Relaxed structures: ErPS4

Superlattices of ErPS4 and ErVS4 were built with (110) interfaces. Each has n planes of P and then n of V, and n was varied. Each stands free: its atoms and lattice relaxed, so the two kinds of layer share one in-plane lattice. The two pure crystals are given unstrained, in the same structure.

ErPS4 (I41/amd), spin-polarized, unstable to distortion according to a learned potential, relaxed in r2SCAN:
{"group": "I4_1/amd", "origin": 2, "cell": {"a": 8.825, "c": 7.172}, "sites": [["Er", "4a", 0, 0.25, 0.875], ["P", "4b", 0, 0.25, 0.375], ["S", "16h", 0, 0.0732, 0.1906]]}

ErVS4 (I41/amd), spin-polarized, relaxed in r2SCAN:
{"group": "I4_1/amd", "origin": 2, "cell": {"a": 8.875, "c": 7.25}, "sites": [["Er", "4b", 0, 0.25, 0.375], ["S", "16h", 0, 0.0601, 0.6955], ["V", "4a", 0, 0.25, 0.875]]}
